Relaxed structures: Mg2Ga2Al3

Films of Mg2Ga2Al3 with (100) faces were cut to different thicknesses. Each has the bulk's composition, and bare surfaces. Indices refer to the conventional cell of the ordered crystal (C2/m). The in-plane lattice was held at the bulk's, and all atoms relaxed.

The (100) surface of Mg2Ga2Al3 (C2/m), 4.7 Å film, relaxed in r2SCAN:
7
Lattice="4.02 0 0 0 6.6753 0 0 0 16.6217" pbc="T T F"
Al 0 0.502 6.715
Mg 0 4.269 7.166
Ga 2.01 2.125 7.263
Al 2.01 6.321 8.311
Ga 2.01 3.842 9.359
Mg 0 1.697 9.456
Al 0 5.465 9.907

The (100) surface of Mg2Ga2Al3 (C2/m), 4.7 Å film, relaxed in PBEsol:
7
Lattice="4.0299 0 0 0 6.644 0 0 0 16.6217" pbc="T T F"
Al 0 0.504 6.708
Mg 0 4.244 7.152
Ga 2.015 2.127 7.258
Al 2.015 6.291 8.311
Ga 2.015 3.812 9.364
Mg 0 1.694 9.469
Al 0 5.435 9.914

The (100) surface of Mg2Ga2Al3 (C2/m), 9.5 Å film, relaxed in r2SCAN:
14
Lattice="4.02 0 0 0 6.6753 0 0 0 21.3701" pbc="T T F"
Al 0 0.596 6.748
Ga 2.01 2.164 7.153
Mg 0 4.458 7.167
Al 2.01 6.502 8.571
Ga 2.01 3.894 9.091
Mg 0 1.897 9.498
Al 0 5.301 10.097
Al 2.01 0.311 11.273
Mg 2.01 3.715 11.872
Ga 0 1.718 12.279
Al 0 5.785 12.799
Mg 2.01 1.154 14.203
Ga 0 3.449 14.217
Al 2.01 5.016 14.622

The (100) surface of Mg2Ga2Al3 (C2/m), 9.5 Å film, relaxed in PBEsol:
14
Lattice="4.0299 0 0 0 6.644 0 0 0 21.3701" pbc="T T F"
Al 0 0.574 6.746
Ga 2.015 2.153 7.123
Mg 0 4.403 7.149
Al 2.015 6.464 8.562
Ga 2.015 3.858 9.092
Mg 0 1.889 9.496
Al 0 5.265 10.104
Al 2.015 0.321 11.266
Mg 2.015 3.696 11.874
Ga 0 1.728 12.278
Al 0 5.765 12.808
Mg 2.015 1.183 14.221
Ga 0 3.432 14.247
Al 2.015 5.012 14.624

The (100) surface of Mg2Ga2Al3 (C2/m), 14.2 Å film, relaxed in r2SCAN:
21
Lattice="4.02 0 0 0 6.6753 0 0 0 26.1185" pbc="T T F"
Al 0 0.658 6.773
Ga 2.01 2.231 7.186
Mg 0 4.505 7.161
Al 2.01 6.552 8.559
Ga 2.01 3.975 9.113
Mg 0 1.943 9.46
Al 0 5.391 10.129
Al 2.01 0.323 11.295
Mg 2.01 3.897 11.889
Ga 0 1.755 12.175
Al 0 5.966 13.059
Ga 0 3.503 13.944
Mg 2.01 1.36 14.229
Al 2.01 4.935 14.823
Al 0 6.542 15.99
Mg 0 3.315 16.658
Ga 2.01 1.283 17.005
Al 2.01 5.381 17.56
Ga 2.01 3.027 18.932
Mg 0 0.753 18.958
Al 0 4.6 19.346

The (100) surface of Mg2Ga2Al3 (C2/m), 14.2 Å film, relaxed in PBEsol:
21
Lattice="4.0299 0 0 0 6.644 0 0 0 26.1185" pbc="T T F"
Al 0 0.629 6.771
Ga 2.015 2.22 7.146
Mg 0 4.447 7.133
Al 2.015 6.511 8.551
Ga 2.015 3.934 9.107
Mg 0 1.932 9.449
Al 0 5.34 10.14
Al 2.015 0.313 11.285
Mg 2.015 3.857 11.887
Ga 0 1.754 12.16
Al 0 5.938 13.059
Ga 0 3.479 13.958
Mg 2.015 1.376 14.231
Al 2.015 4.92 14.833
Al 0 6.537 15.978
Mg 0 3.301 16.67
Ga 2.015 1.299 17.011
Al 2.015 5.366 17.567
Mg 0 0.786 18.986
Ga 2.015 3.013 18.973
Al 0 4.603 19.348
